Relaxed structures: MgCdZn2O4

Films of MgCdZn2O4 with (010) faces were cut to different thicknesses. Each has the bulk's composition, and bare surfaces. Indices refer to the conventional cell of the ordered crystal (Cm). On the hexagonal axes of the simpler crystal in which Mg and Cd aren't told apart, (010) is of the type {11-20}. The in-plane lattice was held at the bulk's, and all atoms relaxed.

The (010) surface of MgCdZn2O4 (Cm), 5.0 Å film, relaxed in PBEsol (VASP):
24
Lattice="10.7063 -0.0006 0 -0.0379 5.7852 0 0 0 16.3262" pbc="T T F"
O 1.893 4.827 6.375
Cd 8.129 0.84 6.526
O 10.219 1.054 6.512
O 7.285 4.678 6.512
Mg 2.704 0.774 6.617
O 4.605 0.901 6.591
Zn 0.092 5.064 6.786
Zn 5.476 5.066 6.763
O 1.986 1.734 8.163
Zn 5.277 1.913 8.163
Zn 0.01 2.02 8.163
O 7.258 1.988 8.163
Cd 2.634 3.816 8.163
O 4.809 3.828 8.163
Mg 7.939 3.814 8.163
O 9.976 3.894 8.163
Zn 0.092 5.064 9.54
Zn 5.476 5.066 9.563
Mg 2.704 0.774 9.709
O 4.605 0.901 9.735
Cd 8.129 0.84 9.8
O 10.219 1.054 9.814
O 7.285 4.678 9.815
O 1.893 4.827 9.951

The (010) surface of MgCdZn2O4 (Cm), 6.7 Å film, relaxed in PBEsol (VASP):
32
Lattice="10.7063 -0.0006 0 -0.0379 5.7852 0 0 0 17.9893" pbc="T T F"
O 1.889 4.841 6.346
Cd 8.187 0.843 6.507
O 10.277 1.02 6.464
O 7.273 4.714 6.515
Mg 2.669 0.785 6.64
O 4.568 0.897 6.66
Zn 0.098 5.027 6.861
Zn 5.489 5.097 6.88
Zn 0.03 1.995 8.087
Zn 5.299 1.951 8.106
O 7.267 1.991 8.099
Cd 2.643 3.832 8.081
Mg 7.966 3.817 8.104
O 2.002 1.758 8.183
O 9.991 3.849 8.153
O 4.817 3.86 8.253
O 10.189 0.967 9.736
O 4.656 0.957 9.836
O 7.336 4.65 9.806
Mg 2.632 0.925 9.885
Cd 8.015 0.939 9.909
Zn 10.634 4.843 9.884
O 1.895 4.884 9.89
Zn 5.364 4.887 9.902
Zn 5.47 2.134 11.128
Zn 0.155 2.205 11.109
Mg 8.003 3.677 11.349
O 9.902 3.79 11.329
O 1.939 1.822 11.475
Cd 2.815 3.736 11.482
O 4.905 3.913 11.525
O 7.261 1.948 11.643

The (010) surface of MgCdZn2O4 (Cm), 8.3 Å film, relaxed in PBEsol (VASP):
40
Lattice="10.7063 -0.0006 0 -0.0379 5.7852 0 0 0 19.6525" pbc="T T F"
O 1.878 4.839 6.32
Cd 8.213 0.854 6.477
O 10.3 1.026 6.537
O 7.292 4.731 6.505
Mg 2.645 0.792 6.621
O 4.547 0.893 6.655
Zn 5.5 5.113 6.834
Zn 0.105 5.015 6.883
O 7.265 2.008 8.044
Cd 2.672 3.839 8.05
Zn 5.292 1.921 8.135
Mg 7.954 3.83 8.111
O 2.007 1.775 8.175
Zn 0.036 1.987 8.185
O 4.844 3.845 8.196
O 9.981 3.851 8.192
Mg 2.686 0.929 9.826
O 4.718 0.934 9.826
Cd 7.958 0.967 9.826
O 10.164 0.998 9.826
O 7.37 4.645 9.826
Zn 5.381 4.836 9.826
O 1.892 4.897 9.826
Zn 10.636 4.851 9.826
O 2.007 1.775 11.477
Zn 5.292 1.921 11.518
Zn 0.036 1.987 11.468
O 4.844 3.845 11.456
Mg 7.954 3.83 11.541
O 9.981 3.851 11.46
O 7.265 2.008 11.608
Cd 2.672 3.839 11.603
Zn 0.105 5.015 12.769
Zn 5.5 5.113 12.818
Mg 2.645 0.792 13.031
O 4.547 0.893 12.997
O 10.3 1.026 13.116
O 7.292 4.731 13.147
Cd 8.213 0.854 13.176
O 1.878 4.839 13.333
